Tetragonal LuOs2Al2B from first principles

This crystal was modelled from LaOs2Al2B (P4/mmm) by replacing La by Nd, then replacing Nd by Lu.

Structure relaxed by PBEsol in our DFT code. Relaxed separately: the hybrid HSE06 (our DFT code), the machine-learned potential PET-OMat-S and r2SCAN (our DFT code).

Computing times, on virtual CPUs of a shared AMD EPYC server
Method | k-points | One run
PBEsol (our DFT code) | 9×9×7 | 24 s on 1 CPU
TM (VASP) | 9×9×7 | not given
r2SCAN (our DFT code) | 9×9×7 | 14 s on 1 CPU
r2SCAN (VASP) | 9×9×7 | not given
HSE06 (our DFT code) | 7×7×6 | 98 s on 4 CPUs
HSE06 (VASP) | 8×8×6 | not given
PET-OMat-S | n/a | under 1 s on 1 CPU
One run is the wall time to compute the 6-atom cell from scratch, at fixed geometry with those k-points, plus any analysis of its bands, orbitals and charges, which differs between methods. HSE06 (VASP) takes its exact exchange from every second k-point along each axis.

A machine-learned potential finds that this structure, once disturbed, distorts and gains at least 7 meV per atom. HSE06 tends to make a metal's bands too wide and its moments too large, so a GGA is often nearer to measurement. The density of states is a broadened average over interpolated bands, and can be 20% or more from the value at the Fermi level itself.

Property | PBEsol | HSE06 | PET-OMat-S | r2SCAN
Formation energy (eV/atom) | −0.422 | −0.564 | −0.463 | −0.517
Volume per atom (Å³) | 15.46 | 15.58 | 15.86 | 15.62
Bulk modulus (GPa) | 175 | 176 | 160 | 175
Density of states at E_F (states/eV per atom) | 0.35 | 0.26 | n/a | 0.33
Shear modulus (GPa) | 96 | 105 | 89 | 99
Debye temperature from elasticity (K) | 392 | 409 | 378 | 398
Highest phonon at Γ (cm⁻¹) | 672 | 652 | 643 | 656

It has no band gap in PBEsol. It has none in HSE06 either.

At 0 K, PBEsol finds a vibration that is very soft or unstable, though r2SCAN finds no imaginary vibration at the zone centre.

The crystal is tetragonal (P4/mmm). Its primitive cell in POSCAR format:
LuOs2Al2B
1.0
4.1672 0 0
0 4.1672 0
0 0 5.3406
B Al Lu Os
1 2 1 2
Direct
0 0 0.5
0.5 0.5 0.2332
0.5 0.5 0.7668
0 0 0
0 0.5 0.5
0.5 0 0.5